Relaxed structures: LiPS

In LiPS, every Li atom was replaced by Na or K. Each began in the structure of LiPS, and the atoms and the lattice relaxed within its symmetry.

LiPS (P21/m), relaxed in r2SCAN (our DFT code) (doubtful):
{"group": "P2_1/m", "cell": {"a": 4.585, "b": 3.654, "c": 6.798, "beta": 95.56}, "sites": [["Li", "2e", 0.25, 0.75, 0.0554], ["P", "2e", 0.1616, 0.25, 0.5155], ["S", "2e", 0.2354, 0.25, 0.8258]]}

LiPS (P21/m), relaxed in PBEsol (our DFT code):
{"group": "P2_1/m", "cell": {"a": 4.414, "b": 3.645, "c": 6.838, "beta": 95.36}, "sites": [["Li", "2e", 0.2503, 0.75, 0.0483], ["P", "2e", 0.1671, 0.25, 0.5143], ["S", "2e", 0.2329, 0.25, 0.8239]]}

LiPS (P21/m), relaxed in optPBE-vdW (VASP):
{"group": "P2_1/m", "cell": {"a": 4.471, "b": 3.742, "c": 6.931, "beta": 95.53}, "sites": [["Li", "2e", 0.2514, 0.75, 0.0431], ["P", "2e", 0.1662, 0.25, 0.5163], ["S", "2e", 0.2303, 0.25, 0.8251]]}

LiPS (P21/m), relaxed in SCAN (GPAW):
{"group": "P2_1/m", "cell": {"a": 4.626, "b": 3.623, "c": 6.765, "beta": 95.35}, "sites": [["Li", "2e", 0.2489, 0.75, 0.0598], ["P", "2e", 0.1607, 0.25, 0.5139], ["S", "2e", 0.2383, 0.25, 0.8251]]}

LiPS (P21/m), relaxed in LDA (SIESTA):
{"group": "P2_1/m", "cell": {"a": 4.352, "b": 3.62, "c": 6.759, "beta": 94.41}, "sites": [["Li", "2e", 0.2466, 0.75, 0.0492], ["P", "2e", 0.1715, 0.25, 0.5103], ["S", "2e", 0.2403, 0.25, 0.8245]]}

NaPS (P21/m), unstable to distortion according to a learned potential, relaxed in PBEsol (our DFT code):
{"group": "P2_1/m", "cell": {"a": 5.689, "b": 3.586, "c": 6.524, "beta": 97.32}, "sites": [["Na", "2e", 0.2464, 0.75, 0.1458], ["P", "2e", 0.1325, 0.25, 0.5096], ["S", "2e", 0.2644, 0.25, 0.8187]]}

NaPS (P21/m), unstable to distortion according to a learned potential, relaxed in optPBE-vdW (VASP):
{"group": "P2_1/m", "cell": {"a": 5.72, "b": 3.675, "c": 6.526, "beta": 95.86}, "sites": [["Na", "2e", 0.2463, 0.75, 0.1413], ["P", "2e", 0.1341, 0.25, 0.5071], ["S", "2e", 0.264, 0.25, 0.8163]]}

NaPS (P21/m), unstable to distortion according to a learned potential, relaxed in SCAN (GPAW):
{"group": "P2_1/m", "cell": {"a": 5.694, "b": 3.605, "c": 6.505, "beta": 96.59}, "sites": [["Na", "2e", 0.2494, 0.75, 0.1444], ["P", "2e", 0.1317, 0.25, 0.5093], ["S", "2e", 0.2607, 0.25, 0.8177]]}

NaPS (P21/m), unstable to distortion according to a learned potential, relaxed in LDA (SIESTA):
{"group": "P2_1/m", "cell": {"a": 5.561, "b": 3.558, "c": 6.436, "beta": 96.73}, "sites": [["Na", "2e", 0.2403, 0.75, 0.1445], ["P", "2e", 0.1362, 0.25, 0.5071], ["S", "2e", 0.2706, 0.25, 0.8219]]}

KPS (P21/m), unstable to distortion according to a learned potential, relaxed in PBEsol (our DFT code):
{"group": "P2_1/m", "cell": {"a": 6.274, "b": 3.671, "c": 7.08, "beta": 101.87}, "sites": [["K", "2e", 0.2795, 0.75, 0.1783], ["P", "2e", 0.1215, 0.25, 0.5256], ["S", "2e", 0.2275, 0.25, 0.82]]}

KPS (P21/m), unstable to distortion according to a learned potential, relaxed in optPBE-vdW (VASP):
{"group": "P2_1/m", "cell": {"a": 6.345, "b": 3.758, "c": 7.158, "beta": 101.65}, "sites": [["K", "2e", 0.2806, 0.75, 0.1793], ["P", "2e", 0.1229, 0.25, 0.5264], ["S", "2e", 0.2272, 0.25, 0.8195]]}

KPS (P21/m), unstable to distortion according to a learned potential, relaxed in SCAN (GPAW):
{"group": "P2_1/m", "cell": {"a": 6.296, "b": 3.678, "c": 7.128, "beta": 102.16}, "sites": [["K", "2e", 0.2844, 0.75, 0.1795], ["P", "2e", 0.1208, 0.25, 0.5278], ["S", "2e", 0.2224, 0.25, 0.8204]]}

KPS (P21/m), unstable to distortion according to a learned potential, relaxed in LDA (SIESTA):
{"group": "P2_1/m", "cell": {"a": 6.143, "b": 3.633, "c": 6.969, "beta": 101.97}, "sites": [["K", "2e", 0.2807, 0.75, 0.1827], ["P", "2e", 0.1249, 0.25, 0.5267], ["S", "2e", 0.2295, 0.25, 0.8281]]}
